Relaxed structures: Nb5C2N3

Hydrostatic pressure was applied to Nb5C2N3. The atoms and the lattice relaxed at each pressure.

Nb5C2N3 (R-3m), unstable to distortion according to a learned potential, relaxed in rSCAN (VASP):
{"group": "R-3m", "cell": {"a": 3.126, "c": 38.733}, "sites": [["C", "6c", 0, 0, 0.4002], ["N", "3a", 0, 0, 0], ["N", "6c", 0, 0, 0.1998], ["Nb", "3b", 0, 0, 0.5], ["Nb", "6c", 0, 0, 0.0983], ["Nb", "6c", 0, 0, 0.2979]]}

Nb5C2N3 (R-3m), at 2 GPa, relaxed in PBEsol (VASP):
{"group": "R-3m", "cell": {"a": 3.106, "c": 38.289}, "sites": [["C", "6c", 0, 0, 0.4003], ["N", "3a", 0, 0, 0], ["N", "6c", 0, 0, 0.1997], ["Nb", "3b", 0, 0, 0.5], ["Nb", "6c", 0, 0, 0.0988], ["Nb", "6c", 0, 0, 0.2983]]}

Nb5C2N3 (R-3m), at 4 GPa, relaxed in PBEsol (VASP):
{"group": "R-3m", "cell": {"a": 3.1, "c": 38.204}, "sites": [["C", "6c", 0, 0, 0.4003], ["N", "3a", 0, 0, 0], ["N", "6c", 0, 0, 0.1997], ["Nb", "3b", 0, 0, 0.5], ["Nb", "6c", 0, 0, 0.0989], ["Nb", "6c", 0, 0, 0.2983]]}

Nb5C2N3 (R-3m), at 8 GPa, relaxed in PBEsol (VASP):
{"group": "R-3m", "cell": {"a": 3.089, "c": 38.037}, "sites": [["C", "6c", 0, 0, 0.4003], ["N", "3a", 0, 0, 0], ["N", "6c", 0, 0, 0.1997], ["Nb", "3b", 0, 0, 0.5], ["Nb", "6c", 0, 0, 0.099], ["Nb", "6c", 0, 0, 0.2984]]}

Nb5C2N3 (R-3m), at 8 GPa, relaxed in rSCAN (VASP):
{"group": "R-3m", "cell": {"a": 3.102, "c": 38.392}, "sites": [["C", "6c", 0, 0, 0.4003], ["N", "3a", 0, 0, 0], ["N", "6c", 0, 0, 0.1998], ["Nb", "3b", 0, 0, 0.5], ["Nb", "6c", 0, 0, 0.0985], ["Nb", "6c", 0, 0, 0.298]]}
